Relaxed structures: Pd2GeSi

Biaxial strain was applied to Pd2GeSi in the (001) plane. Positive strain is tensile. Indices refer to the conventional cell of the ordered crystal (Pmc21). The atoms and the rest of the lattice relaxed, so that the only stress is the imposed one.

Pd2GeSi (Pmc21), -3% biaxial strain in the (001) plane, relaxed in PBEsol (VASP):
{"group": "Pmc2_1", "cell": {"a": 3.413, "b": 5.962, "c": 5.837}, "sites": [["Ge", "2b", 0.5, 0.1732, 0.818], ["Pd", "2a", 0, 0.0641, 0.5048], ["Pd", "2b", 0.5, 0.4428, 0.4928], ["Si", "2a", 0, 0.3259, 0.1844]]}

Pd2GeSi (Pmc21), -1.5% biaxial strain in the (001) plane, relaxed in PBEsol (VASP):
{"group": "Pmc2_1", "cell": {"a": 3.466, "b": 6.054, "c": 5.724}, "sites": [["Ge", "2b", 0.5, 0.1726, 0.8201], ["Pd", "2a", 0, 0.0646, 0.5035], ["Pd", "2b", 0.5, 0.4425, 0.493], ["Si", "2a", 0, 0.3274, 0.1834]]}

Pd2GeSi (Pmc21), +1.5% biaxial strain in the (001) plane, relaxed in PBEsol (VASP):
{"group": "Pmc2_1", "cell": {"a": 3.571, "b": 6.238, "c": 5.547}, "sites": [["Ge", "2b", 0.5, 0.1711, 0.8222], ["Pd", "2a", 0, 0.0649, 0.5006], ["Pd", "2b", 0.5, 0.4428, 0.4936], ["Si", "2a", 0, 0.3306, 0.1837]]}

Pd2GeSi (Pmc21), +3% biaxial strain in the (001) plane, relaxed in PBEsol (VASP):
{"group": "Pmc2_1", "cell": {"a": 3.624, "b": 6.33, "c": 5.477}, "sites": [["Ge", "2b", 0.5, 0.1702, 0.8222], ["Pd", "2a", 0, 0.0646, 0.499], ["Pd", "2b", 0.5, 0.4434, 0.4939], ["Si", "2a", 0, 0.3325, 0.185]]}

Pd2GeSi (Pmc21), +3% biaxial strain in the (001) plane, other dimensions held, relaxed in PBEsol (VASP):
{"group": "Pmc2_1", "cell": {"a": 3.624, "b": 6.33, "c": 5.62}, "sites": [["Ge", "2b", 0.5, 0.1705, 0.8187], ["Pd", "2a", 0, 0.0637, 0.4973], ["Pd", "2b", 0.5, 0.4454, 0.4964], ["Si", "2a", 0, 0.3317, 0.1875]]}
